Trigonal ScAl3O6 from first principles

ScAl3O6 was built from ScAl3O6 (R3; itself made from Al2O3 by substitution) by rearranging the Al and Sc atoms into a pattern of space group R-3.

How was it computed?
PBEsol: plane-wave DFT (VASP), gave the structure
SevenNet-0: machine-learned potential, relaxed for itself
r2SCAN: meta-GGA DFT (VASP), at the PBEsol geometry

Computing times, on virtual CPUs of a shared server
Method | k-points | One run
PBEsol (VASP) | 5×5×5 | 2.8 min on 2 CPUs
r2SCAN (VASP) | 5×5×5 | 7.2 min on 2 CPUs
SevenNet-0 | n/a | 1 s on 1 CPU
One run is the wall time to compute the 20-atom cell from scratch, at fixed geometry with those k-points, plus any analysis of its bands, orbitals and charges, which differs between methods.

What does the calculation predict?
Property | Method and value
Band gap (eV) | PBEsol gives 4.88, r2SCAN gives 5.56
Formation energy (eV/atom) | PBEsol gives −3.213, SevenNet-0 gives −3.128
Volume per atom (Å³) | PBEsol gives 9.30, SevenNet-0 gives 9.50
Bulk modulus (GPa) | SevenNet-0 gives 210
Harmonic-mean electron mass (m_e) | PBEsol gives 1.091
Harmonic-mean hole mass (m_e) | PBEsol gives 1.28

In PBEsol the gap is direct in this ordered cell; the valence edge is mainly O p; the conduction edge is mainly Sc d.

What is known of its stability?
At 0 K, SevenNet-0 finds no imaginary vibration in a supercell of 80 atoms. In PBEsol another ordering, of space group R3, lies 15 meV/atom lower.

Where are the atoms?
data_ScAl3O6
_symmetry_space_group_name_H-M 'R-3'
_symmetry_Int_Tables_number 148
_cell_length_a 4.916
_cell_length_b 4.916
_cell_length_c 26.666
_cell_angle_alpha 90
_cell_angle_beta 90
_cell_angle_gamma 120
loop_
_atom_site_label
_atom_site_fract_x
_atom_site_fract_y
_atom_site_fract_z
O1 0.3535 0.0186 0.2064
O2 0.0254 0.3887 0.0411
Al1 0 0 0.3257
Al2 0 0 0.1754
Al3 0 0 0.4288
Sc1 0 0 0.0708